Relaxed structures: VNb2TaO8

One point defect at a time was put into VNb2TaO8: O vacancy (site 2 of 4); O vacancy (site 4 of 4); Nb vacancy (site 2 of 2). The perfect cell has 24 atoms. Its lattice was held, and the atoms relaxed.

VNb2TaO8 (Cmm2), spin-polarized, relaxed in r2SCAN (VASP):
{"group": "Cmm2", "cell": {"a": 6.7, "b": 6.763, "c": 6.127}, "sites": [["Nb", "2a", 0, 0, 0.9986], ["Nb", "2b", 0, 0.5, 0.7424], ["O", "4d", 0.2011, 0, 0.7605], ["O", "4d", 0.2025, 0, 0.2392], ["O", "4e", 0, 0.3001, 0.4929], ["O", "4e", 0, 0.3005, 0.008], ["Ta", "2b", 0, 0.5, 0.2591], ["V", "2a", 0, 0, 0.4985]]}

A neutral O vacancy (site 2 of 4) in VNb2TaO8 (Cmm2), 24-atom cell, spin-polarized, relaxed in PBEsol (Quantum ESPRESSO):
23
Lattice="6.7271 0 0 0 -6.7881 0 -3.3635 3.3941 -5.9378" pbc="T T T"
O 0.028 -2.03 -5.911
O 0.028 2.03 -5.911
Nb 3.192 -3.394 -5.767
O -2.001 -3.394 -4.458
O -1.374 0 -4.488
O 1.381 0 -4.505
Nb 0.03 -3.394 -4.387
Nb 3.344 0 -4.384
V 3.3 -3.394 -3.169
O 0.074 -4.76 -3.006
O 0.074 -2.028 -3.006
O 3.335 -1.449 -2.897
V 0.022 0 -2.917
O 3.335 1.449 -2.897
Ta 3.311 0 -1.562
O 2.031 -3.394 -1.495
O 4.765 -3.394 -1.455
O 1.358 0 -1.469
O 5.345 0 -1.514
Ta -0.009 -3.394 -1.435
O 0.04 -4.81 -0.071
O 0.04 -1.978 -0.071
Nb 3.348 -3.394 -0.01

A neutral O vacancy (site 4 of 4) in VNb2TaO8 (Cmm2), 24-atom cell, spin-polarized, relaxed in r2SCAN (VASP):
23
Lattice="6.7 0 0 0 -6.7632 0 -3.35 3.3816 -6.1268" pbc="T T T"
Nb -0.064 0 -5.936
O -1.989 -3.382 -4.659
O 1.995 -3.382 -4.735
O 1.437 0 -4.721
Nb 0.03 -3.382 -4.639
O -1.409 0 -4.535
Nb 3.348 0 -4.401
O 3.317 -1.362 -3.055
V 0.05 0 -3.074
O 3.317 1.362 -3.055
O 0.058 -4.707 -3.013
V 3.276 -3.382 -3.006
O 0.058 -2.056 -3.013
Ta -0.179 -3.382 -1.595
O 4.661 -3.382 -1.511
O 1.375 0 -1.502
O 5.361 0 -1.482
Ta 3.399 0 -1.444
O 3.263 -5.309 -0.122
O 0.1 -4.697 -0.067
O 0.1 -2.066 -0.067
O 3.263 -1.454 -0.122
Nb 0.091 0 -0.008

A neutral O vacancy (site 4 of 4) in VNb2TaO8 (Cmm2), 24-atom cell, spin-polarized, relaxed in PBEsol (Quantum ESPRESSO):
23
Lattice="6.7271 0 0 0 -6.7881 0 -3.3635 3.3941 -5.9378" pbc="T T T"
Nb -0.046 0 -5.707
O -1.975 -3.394 -4.47
Nb 0.019 -3.394 -4.517
O 2.004 -3.394 -4.535
O 1.45 0 -4.531
O -1.423 0 -4.352
Nb 3.366 0 -4.25
V 3.335 -3.394 -2.986
V 0.049 0 -3.022
O 0.061 -4.75 -2.933
O 0.061 -2.038 -2.933
O 3.327 -1.455 -2.943
O 3.327 1.455 -2.943
Ta -0.213 -3.394 -1.534
O 4.647 -3.394 -1.48
O 1.384 0 -1.497
Ta 3.402 0 -1.478
O 5.389 0 -1.469
O 3.279 -5.327 -0.096
O 0.103 -4.725 -0.065
O 0.103 -2.064 -0.065
O 3.279 -1.462 -0.096
Nb 0.071 0 -0.015

A neutral Nb vacancy (site 2 of 2) in VNb2TaO8 (Cmm2), 24-atom cell, spin-polarized, relaxed in r2SCAN (VASP):
23
Lattice="6.7 0 0 0 -6.7632 0 -3.35 3.3816 -6.1268" pbc="T T T"
O -3.346 -1.255 -6.125
Nb -0.135 -0.001 -6.117
O -3.346 1.254 -6.125
O 1.286 -0.001 -4.652
Nb 3.228 -0.001 -4.72
Nb 0.188 -3.382 -4.557
O -1.294 -0.001 -4.611
O 1.99 -3.382 -4.365
O -1.907 -3.382 -4.276
V 3.488 -3.382 -3.228
O 3.334 -1.334 -3.093
O 3.334 1.333 -3.093
O 0.045 -4.739 -2.996
O 0.045 -2.026 -2.996
V -0.119 -0.001 -2.857
O 5.274 -0.001 -1.79
O 1.368 -0.001 -1.75
Ta 3.208 -0.001 -1.616
Ta -0.07 -3.382 -1.537
O 2.049 -3.382 -1.491
O 4.668 -3.382 -1.502
O 3.336 -5.437 -0.044
O 3.336 -1.327 -0.044

A neutral Nb vacancy (site 2 of 2) in VNb2TaO8 (Cmm2), 24-atom cell, spin-polarized, relaxed in PBEsol (Quantum ESPRESSO):
23
Lattice="6.7271 0 0 0 -6.7881 0 -3.3635 3.3941 -5.9378" pbc="T T T"
Nb -0.125 -0.001 -5.929
O 1.293 -0.001 -4.49
Nb 3.247 -0.001 -4.538
Nb 0.21 -3.395 -4.417
O -1.313 -0.001 -4.436
O 2.028 -3.395 -4.26
O -1.919 -3.395 -4.19
V 3.511 -3.395 -3.158
O 3.357 -1.358 -2.989
O 3.357 1.357 -2.989
O 0.029 -4.777 -2.939
O 0.029 -2.013 -2.939
V -0.123 -0.001 -2.758
O 1.362 -0.001 -1.686
O 5.296 -0.001 -1.708
Ta -0.065 -3.395 -1.484
O 2.038 -3.395 -1.469
O 4.679 -3.395 -1.477
Ta 3.216 -0.001 -1.533
O 3.349 -5.44 -0.024
O 0.003 -4.665 -0.001
O 0.003 -2.124 -0.001
O 3.349 -1.349 -0.024
